Relaxed structures from a DFT study of interstitial As in Pb2ZrTiO6 (R3m)

They can include metastable forms and reference structures, such as a clean host or a free molecule. Learned potentials proposed many of the starting structures, and made any amorphous part.

A periodic cell (AsO36Pb12Ti6Zr6, charge -1), relaxed in r2SCAN:
61
Lattice="5.7339 -6.621 -4.7477 -2.867 8.2762 -4.7477 5.7339 6.621 4.7477" pbc="T T T"
O 1.705 2.588 -7.575
O 4.389 2.412 -7.438
Ti 2.86 1.606 -6.259
O 4.267 0.66 -5.378
O 1.35 5.573 -5.258
O 7.2 5.666 -5.323
O 5.726 -1.675 -5.24
O 3.01 3.232 -5.199
O 4.332 5.81 -5.226
Pb 5.542 3.237 -5.012
Pb 2.482 7.9 -4.75
Zr 5.783 -0.041 -3.873
Zr 8.504 4.931 -3.89
Zr 2.811 4.926 -3.843
O 5.28 1.836 -3.199
Pb 9 1.714 -2.863
O 4.436 4.219 -2.908
O 8.66 6.752 -2.945
O 1.631 9.151 -2.855
O 3.141 -3.23 -2.833
O 4.288 -0.828 -2.736
O 1.441 4.014 -2.72
O 7.144 4.105 -2.679
O 4.391 9.001 -2.7
O 7.271 -0.659 -2.627
O 2.959 6.604 -2.617
Pb 5.608 -3.419 -2.474
Pb 3.009 1.55 -2.529
Pb -0.227 6.524 -2.487
Pb 5.532 6.696 -2.52
Ti 2.802 -1.737 -1.555
Ti 5.622 3.454 -1.607
Ti 0.075 3.267 -1.471
Ti 2.858 8.257 -1.472
Ti 8.593 -1.645 -1.436
As 6.925 1.494 -1.116
O 9.968 2.526 -0.609
O 4.11 2.642 -0.628
O 7.192 7.443 -0.557
O 4.336 12.357 -0.553
O 2.912 -0.051 -0.515
O 5.475 5.08 -0.543
O 1.446 7.546 -0.46
O 2.972 9.92 -0.5
O 1.296 2.438 -0.359
O 4.326 7.531 -0.448
O 9.005 -0.271 -0.212
Pb 8.702 4.826 -0.117
Pb 3.021 4.96 -0.059
Pb 5.65 9.999 -0.125
O 7.02 2.976 0.036
Zr 8.627 1.594 0.873
Zr 2.835 1.667 0.866
Zr 5.821 6.604 0.862
O 2.939 3.446 1.891
O 7.28 5.62 1.87
O 4.451 10.803 1.867
O 4.26 5.83 1.966
O 5.781 8.353 1.955
Pb 5.604 3.201 2.235
Pb 5.659 6.554 4.618

A periodic cell (AsO36Pb12Ti6Zr6, charge -3), relaxed in r2SCAN:
61
Lattice="5.7339 -6.621 -4.7477 -2.867 8.2762 -4.7477 5.7339 6.621 4.7477" pbc="T T T"
O 2.943 0.099 -7.431
O 4.398 2.375 -7.429
Ti 2.92 1.637 -6.101
O 1.49 5.559 -5.425
O 5.78 -1.666 -5.258
O 3.017 3.331 -5.236
O 4.338 0.88 -5.079
O 4.353 5.968 -5.147
O 1.621 0.86 -5.016
O 7.184 6.002 -4.987
Pb 5.77 3.144 -4.93
Pb 0.107 3.45 -4.796
Pb 8.391 8.142 -4.768
Zr 5.836 -0.082 -3.899
Zr 8.589 4.92 -3.832
Zr 2.929 5.138 -3.848
O 1.937 6.983 -3.514
O 4.461 3.872 -2.898
O 4.183 8.881 -2.918
O 1.612 9.367 -2.912
O 1.809 -1.017 -2.823
O 7.509 -0.729 -2.823
O 6.03 1.705 -2.838
O 1.499 3.989 -2.841
O 4.501 -0.933 -2.678
O 7.3 9.096 -2.728
Pb 2.884 1.955 -2.555
O 7.2 4.128 -2.63
Pb 5.527 -3.485 -2.514
Pb 8.529 1.635 -2.451
Pb -0.236 6.548 -2.509
Pb 2.727 11.404 -2.452
O 0.291 1.58 -2.434
Pb 5.833 6.653 -2.257
O 3.576 6.135 -2.178
Ti 2.625 7.983 -2.025
Ti 5.764 3.36 -1.525
Ti 2.92 -1.666 -1.422
Ti 8.647 -1.689 -1.447
Ti 0.02 3.252 -1.424
O 1.268 7.48 -0.783
O 4.384 2.448 -0.552
O 2.999 -0.019 -0.472
Pb 5.516 0.137 -0.468
O 8.82 0.073 -0.512
O 2.598 10.16 -0.522
O 1.528 2.627 -0.404
O 7.197 2.572 -0.369
O 10.136 2.552 -0.362
O 5.795 4.94 -0.435
O 4.451 12.416 -0.382
Pb 3.173 5.105 -0.083
As 4.165 7.812 -0.132
Pb 8.631 4.739 -0.047
Zr 8.516 1.561 0.909
Zr 2.789 1.695 0.88
Zr 5.957 6.554 1.166
O 8.765 3.333 1.919
O 4.465 10.609 1.936
O 3.031 3.351 2.168
O 4.548 5.598 2.209
